Relaxed structures: Ag2Al2S3Te

In Ag2Al2S3Te, one S atom in 12 (site 1 of 2) was replaced by Cl or As. All runs used one cell of 32 atoms, in which the atoms and the lattice relaxed.

Ag2Al2S3Te (C2), relaxed in vdW-DF3-opt2 (Quantum ESPRESSO):
{"group": "C2", "cell": {"a": 12.135, "b": 5.765, "c": 5.973, "beta": 117.25}, "sites": [["Ag", "4c", 0.1415, 0.0004, 0.8681], ["Al", "4c", 0.1309, 0.5431, 0.3958], ["S", "2b", 0, 0.7482, 0.5], ["S", "4c", 0.2496, 0.7868, 0.2945], ["Te", "2a", 0, 0.2935, 0]]}

Ag2Al2S3Te (C2), relaxed in HSE03 (VASP):
{"group": "C2", "cell": {"a": 12.066, "b": 5.825, "c": 6.034, "beta": 117.45}, "sites": [["Ag", "4c", 0.1377, 0.0011, 0.8683], ["Al", "4c", 0.1322, 0.5426, 0.398], ["S", "2b", 0, 0.7401, 0.5], ["S", "4c", 0.2499, 0.286, 0.6983], ["Te", "2a", 0, 0.3029, 0]]}

Cl substituting for S (site 1 of 2) in Ag2Al2S3Te (C2), 1 in 12, relaxed in r2SCAN (our DFT code):
32
Lattice="-2.7624 5.8312 5.4465 -2.7624 -5.8312 5.4465 12.0498 0 -0.0518" pbc="T T T"
Ag 9.992 0.037 0.683
S 2.2 -1.285 1.593
S 8.159 1.659 1.639
Al 6.601 0.114 2.102
S -1.381 -1.479 2.723
Cl 4.644 1.273 2.697
Al 8.807 -2.661 3.222
Al 2.687 0.114 3.292
Al 8.792 3.139 3.252
S 7.088 -1.285 3.801
S 1.128 1.659 3.756
Ag 5.39 -3.106 4.712
Ag -0.705 0.037 4.711
Ag 0.901 -2.23 5.335
Te 9.29 -4.079 5.384
Te 3.435 -1.184 5.392
Te 3.09 4.647 5.449
Te -2.765 1.753 5.457
Ag 5.624 3.601 5.506
Ag 7.275 -0.069 6.127
Ag 1.135 2.725 6.129
S -0.593 -1.261 7.117
S 5.502 1.613 7.102
Al -2.267 -2.692 7.589
Al 3.776 0.218 7.567
Al -2.282 3.17 7.619
S 1.881 1.345 8.144
S -4.144 -1.555 8.17
Al -0.014 0.218 8.721
S 4.356 -1.261 9.171
S -1.739 1.613 9.186
Ag -3.513 -0.069 10.16

Cl substituting for S (site 1 of 2) in Ag2Al2S3Te (C2), 1 in 12, relaxed in PBEsol (our DFT code):
32
Lattice="-2.7091 5.766 5.2866 -2.7091 -5.766 5.2866 12.1268 0 0.1067" pbc="T T T"
Ag 10.084 0.091 0.82
S 2.265 -1.293 1.511
S 8.241 1.633 1.673
Al 6.674 0.071 2.135
S -1.355 -1.402 2.643
Cl 4.709 1.238 2.697
Al 8.9 -2.611 3.229
Al 2.743 0.071 3.258
Al 8.888 3.105 3.302
S 1.177 1.633 3.72
S 7.153 -1.293 3.882
Ag -0.666 0.091 4.574
Ag 5.488 -3.081 4.65
Ag 0.994 -2.129 5.126
Te -2.685 -4.06 5.25
Te 3.527 -1.241 5.337
Te 3.182 4.525 5.343
Te 9.393 1.707 5.43
Ag 5.715 3.637 5.554
Ag 1.221 2.685 6.029
Ag 7.4 -0.08 6.101
S -0.509 -1.223 6.868
S 5.66 1.57 6.952
Al -2.179 -2.661 7.377
Al 3.906 0.215 7.456
Al -2.191 3.155 7.45
S -4.064 -1.517 7.93
S 2 1.351 7.983
Al 0.094 0.215 8.511
S -1.66 1.57 9.014
S 4.508 -1.223 9.098
Ag -3.401 -0.08 9.865

Cl substituting for S (site 1 of 2) in Ag2Al2S3Te (C2), 1 in 12, relaxed in vdW-DF3-opt2 (Quantum ESPRESSO):
32
Lattice="-2.7571 5.7955 5.3853 -2.7571 -5.7955 5.3853 12.165 0 0.019" pbc="T T T"
Ag 10.06 0.001 0.728
S 2.235 -1.27 1.548
S 8.27 1.643 1.634
Al 6.667 0.128 2.132
S -1.379 -1.442 2.693
Cl 4.704 1.336 2.702
Al 8.916 -2.641 3.257
Al 2.741 0.128 3.272
Al 8.909 3.117 3.276
S 1.138 1.643 3.77
S 7.173 -1.27 3.856
Ag 5.511 -3.094 4.677
Ag -0.652 0.001 4.677
Te 3.533 -1.205 5.349
Te 9.382 -4.093 5.399
Ag 1.024 -2.252 5.385
Te -2.731 1.703 5.39
Ag 5.627 3.543 5.404
Te 3.118 4.591 5.441
Ag 7.392 -0.033 6.131
Ag 1.14 2.702 6.113
S -0.553 -1.254 7.027
S 5.612 1.614 7.031
Al -2.258 -2.679 7.513
Al 3.858 0.225 7.515
Al -2.265 3.154 7.532
S -4.136 -1.508 8.078
S 1.947 1.355 8.087
Al 0.036 0.225 8.66
S 4.447 -1.254 9.148
S -1.718 1.614 9.144
Ag -3.498 -0.033 10.044

Cl substituting for S (site 1 of 2) in Ag2Al2S3Te (C2), 1 in 12, relaxed in HSE06 (VASP):
32
Lattice="-2.7622 5.8687 5.4398 -2.7622 -5.8687 5.4398 12.0719 0 -0.0402" pbc="T T T"
Ag 10.027 0.043 0.73
S 2.195 -1.295 1.589
S 8.164 1.674 1.64
Al 6.641 0.098 2.107
S -1.381 -1.521 2.72
Cl 4.655 1.214 2.7
Al 8.821 -2.684 3.239
Al 8.807 3.154 3.249
Al 2.668 0.098 3.292
S 7.115 -1.295 3.811
S 1.146 1.674 3.76
Ag 5.349 -3.081 4.687
Ag -0.718 0.043 4.67
Te 9.307 -4.098 5.398
Ag 0.932 -2.281 5.39
Te 3.431 -1.171 5.404
Te -2.76 1.77 5.441
Ag 5.616 3.588 5.45
Te 3.117 4.697 5.436
Ag 7.318 -0.041 6.156
Ag 1.199 2.787 6.153
S -0.612 -1.258 7.1
S 5.508 1.637 7.109
Al -2.26 -2.715 7.59
Al 3.8 0.222 7.58
Al -2.273 3.184 7.6
S 1.893 1.335 8.14
S -4.143 -1.585 8.16
Al -0.015 0.222 8.699
S 4.397 -1.258 9.179
S -1.723 1.637 9.17
Ag -3.532 -0.041 10.124

As substituting for S (site 1 of 2) in Ag2Al2S3Te (C2), 1 in 12, spin-polarized, relaxed in r2SCAN (our DFT code):
32
Lattice="-2.7659 5.7405 5.3236 -2.7659 -5.7405 5.3236 12.2873 0 0.0606" pbc="T T T"
Ag 10.269 -0.05 0.724
S 2.197 -1.256 1.616
S 8.494 1.632 1.609
Al 6.754 0.284 2.182
S -1.383 -1.509 2.662
As 4.761 1.531 2.692
Al 2.767 0.284 3.203
Al 9.033 3.12 3.24
Al 9.03 -2.657 3.286
S 7.324 -1.256 3.768
S 1.028 1.632 3.776
Ag 5.491 -2.854 4.663
Ag -0.748 -0.05 4.661
Ag 5.464 2.921 4.702
Te -2.72 -4.041 5.346
Te 3.396 -1.148 5.323
Te 9.475 1.699 5.362
Te 3.359 4.592 5.385
Ag 1.292 -2.82 6.006
Ag 1.265 2.886 6.045
Ag 7.391 -0.014 6.054
S -0.559 -1.219 6.957
S 5.617 1.638 6.978
Al -2.274 3.083 7.421
Al -2.277 -2.62 7.468
Al 3.888 0.249 7.47
S -4.149 -1.449 7.985
S 1.995 1.386 8.016
Al 0.102 0.249 8.561
S 4.549 -1.219 9.074
S -1.627 1.638 9.053
Ag -3.401 -0.014 9.977

As substituting for S (site 1 of 2) in Ag2Al2S3Te (C2), 1 in 12, spin-polarized, relaxed in PBEsol (our DFT code):
32
Lattice="-2.7211 5.6629 5.1986 -2.7211 -5.6629 5.1986 12.3349 0 0.1872" pbc="T T T"
Ag 10.309 -0.048 0.841
S 2.245 -1.246 1.562
S 8.555 1.604 1.615
Al 6.793 0.288 2.221
S -1.361 -1.462 2.599
As 4.807 1.565 2.693
Al 2.821 0.288 3.165
Al 9.097 -2.626 3.325
Al 9.101 3.075 3.27
S 7.369 -1.246 3.824
S 1.058 1.604 3.771
Ag -0.695 -0.048 4.545
Ag 5.561 -2.819 4.618
Ag 5.555 2.917 4.682
Te -2.672 -4.036 5.225
Te 3.47 -1.172 5.25
Te 3.422 4.491 5.334
Te 9.565 1.627 5.36
Ag 1.338 -2.746 5.902
Ag 7.48 -0.016 6.044
Ag 1.332 2.843 5.967
S -0.478 -1.199 6.781
S 5.731 1.613 6.862
Al -2.208 -2.588 7.315
Al -2.205 3.037 7.259
Al 3.979 0.246 7.37
S -4.082 -1.401 7.798
S 2.086 1.4 7.892
Al 0.192 0.246 8.413
S -1.56 1.613 8.922
S 4.65 -1.199 9.002
Ag -3.308 -0.016 9.74
